Relaxed structures: VCoSi

Films of VCoSi with (11-20) faces were cut to different thicknesses. Each has the bulk's composition, and bare surfaces. Indices refer to the conventional cell of the ordered crystal (P63mc). The in-plane lattice was held at the bulk's, and all atoms relaxed.

The (11-20) surface of VCoSi (P63mc), 3.9 Å film, relaxed in r2SCAN (VASP):
12
Lattice="5.6859 0 0 0 6.6617 0 0 0 14.9262" pbc="T T F"
Si 1.59 1.342 6.213
Si 4.433 5.319 6.213
Co 4.433 1.222 6.505
Co 1.59 5.44 6.505
V 0.168 3.331 7.101
V 3.011 3.331 7.101
V 0.168 0 7.825
V 3.011 0 7.825
Co 1.59 2.109 8.421
Co 4.433 4.553 8.421
Si 4.433 1.989 8.713
Si 1.59 4.673 8.713

The (11-20) surface of VCoSi (P63mc), 3.9 Å film, relaxed in PBEsol (Quantum ESPRESSO):
12
Lattice="5.5749 0 0 0 6.6695 0 0 0 14.9262" pbc="T T F"
Si 1.559 1.328 6.214
Si 4.346 5.341 6.214
Co 4.346 1.242 6.504
Co 1.559 5.427 6.504
V 0.165 3.335 7.074
V 2.953 3.335 7.074
V 0.165 0 7.852
V 2.953 0 7.852
Co 1.559 2.093 8.422
Co 4.346 4.577 8.422
Si 4.346 2.006 8.712
Si 1.559 4.663 8.712

The (11-20) surface of VCoSi (P63mc), 5.8 Å film, relaxed in r2SCAN (VASP):
18
Lattice="5.6859 0 0 0 6.6617 0 0 0 16.8523" pbc="T T F"
Si 1.422 1.203 6.389
Si 4.265 5.459 6.389
Co 4.797 1.04 6.545
Co 1.954 5.621 6.545
V 0.021 3.322 6.675
V 2.864 3.339 6.675
V 5.644 0.027 8.426
Si 4.224 2.144 8.426
Co 1.911 2.241 8.426
Co 4.754 4.42 8.426
Si 1.381 4.518 8.426
V 2.802 6.635 8.426
V 0.021 3.322 10.177
V 2.864 3.339 10.177
Co 4.797 1.04 10.307
Co 1.954 5.621 10.307
Si 1.422 1.203 10.464
Si 4.265 5.459 10.464

The (11-20) surface of VCoSi (P63mc), 5.8 Å film, relaxed in PBEsol (Quantum ESPRESSO):
18
Lattice="5.5749 0 0 0 6.6695 0 0 0 16.8523" pbc="T T F"
Si 1.418 1.189 6.384
Si 4.205 5.481 6.384
Co 4.658 1.068 6.526
Co 1.871 5.601 6.526
V 0.041 3.321 6.686
V 2.829 3.349 6.686
V 5.536 0.031 8.426
Si 4.16 2.15 8.426
Co 1.855 2.217 8.426
Si 1.373 4.52 8.426
Co 4.643 4.452 8.426
V 2.749 6.639 8.426
V 0.041 3.321 10.166
V 2.829 3.349 10.166
Co 4.658 1.068 10.327
Co 1.871 5.601 10.327
Si 1.418 1.189 10.468
Si 4.205 5.481 10.468

The (11-20) surface of VCoSi (P63mc), 7.7 Å film, relaxed in r2SCAN (VASP):
24
Lattice="5.6859 0 0 0 6.6617 0 0 0 18.7785" pbc="T T F"
Si 1.418 1.237 6.385
Si 4.261 5.424 6.385
Co 4.82 1.004 6.548
Co 1.977 5.658 6.548
V 2.837 3.315 6.656
V 5.68 3.347 6.656
V 5.669 0.011 8.349
V 2.826 6.651 8.349
Si 4.234 2.197 8.423
Si 1.391 4.464 8.423
Co 1.934 2.237 8.47
Co 4.777 4.424 8.47
Co 4.777 1.093 10.309
Co 1.934 5.568 10.309
Si 1.391 1.133 10.356
V 2.826 3.32 10.429
V 5.669 3.341 10.429
Si 4.234 5.528 10.356
V 5.68 0.016 12.123
V 2.837 6.646 12.123
Co 1.977 2.327 12.231
Co 4.82 4.335 12.231
Si 4.261 2.094 12.393
Si 1.418 4.568 12.393

The (11-20) surface of VCoSi (P63mc), 7.7 Å film, relaxed in PBEsol (Quantum ESPRESSO):
24
Lattice="5.5749 0 0 0 6.6695 0 0 0 18.7785" pbc="T T F"
Si 1.413 1.219 6.376
Si 4.201 5.451 6.376
Co 4.678 1.046 6.527
Co 1.891 5.624 6.527
V 0.026 3.347 6.659
V 2.813 3.323 6.659
V 5.555 0.015 8.342
V 2.768 6.655 8.342
Si 4.17 2.203 8.437
Si 1.383 4.466 8.437
Co 1.873 2.232 8.454
Co 4.661 4.438 8.454
Si 1.383 1.132 10.341
Co 4.661 1.103 10.325
Si 4.17 5.538 10.341
Co 1.873 5.566 10.325
V 2.768 3.32 10.436
V 5.555 3.349 10.436
V 0.026 0.012 12.119
V 2.813 6.658 12.119
Co 1.891 2.289 12.251
Co 4.678 4.381 12.251
Si 4.201 2.116 12.402
Si 1.413 4.553 12.402
